BaSn2Ge2 (I4/mmm)

The starting structure is a calculated one from the Alexandria database (agm002923200).

Method
The geometry is from r2SCAN (our DFT code, 500 eV cutoff) under symmetry constraints. Values from PBEsol (our DFT code) and the machine-learned potential PET-OMat-S follow a separate relaxation.

Computing times, on virtual CPUs of a shared AMD EPYC server
Method | k-points | One run
r2SCAN (our DFT code) | 8×8×8 | 55 s on 1 CPU
r2SCAN (VASP) | 8×8×8 | not given
PBEsol (our DFT code) | 8×8×8 | 40 s on 1 CPU
mBEEF (VASP) | 8×8×8 | not given
r2SCAN (our DFT code, second run) | 8×8×8 | 32 s on 1 CPU
HSE06 (our DFT code) | 8×8×8 | 60 s on 8 CPUs
HSEsol (our DFT code) | 8×8×8 | 47 s on 8 CPUs
PET-OMat-S | n/a | under 1 s on 1 CPU
One run is the wall time to compute the 5-atom cell from scratch, at fixed geometry with those k-points, plus any analysis of its bands, orbitals and charges, which differs between methods.

The density of states is a broadened average over interpolated bands, and can be 20% or more from the value at the Fermi level itself.

Structure
The crystal is tetragonal (I4/mmm). Its primitive cell in POSCAR format:
BaSn2Ge2
1.0
0 -5.0053 0
-5.0053 0 0
-2.5027 2.5027 -5.7162
Ge Sn Ba
2 2 1
Direct
0.6206 0.3794 0.2411
0.3794 0.6206 0.7589
0.25 0.25 0.5
0.75 0.75 0.5
0 0 0

Properties
Property | Method and value
Formation energy (eV/atom) | r2SCAN gives −0.252, PBEsol gives −0.333, PET-OMat-S gives −0.296
Volume per atom (Å³) | r2SCAN gives 28.64, PBEsol gives 27.62, PET-OMat-S gives 29.49
Bulk modulus (GPa) | PBEsol gives 46, PET-OMat-S gives 47
Density of states at E_F (states/eV per atom) | r2SCAN gives 0.37, PBEsol gives 0.37
Highest phonon at Γ (cm⁻¹) | PBEsol gives 143, PET-OMat-S gives 129

It has no band gap in r2SCAN, and the states at the Fermi level are mainly Ge p and Sn p. It has none in HSE06 or HSEsol either.

Stability
At 0 K, PET-OMat-S finds no imaginary vibration in a supercell of 40 atoms.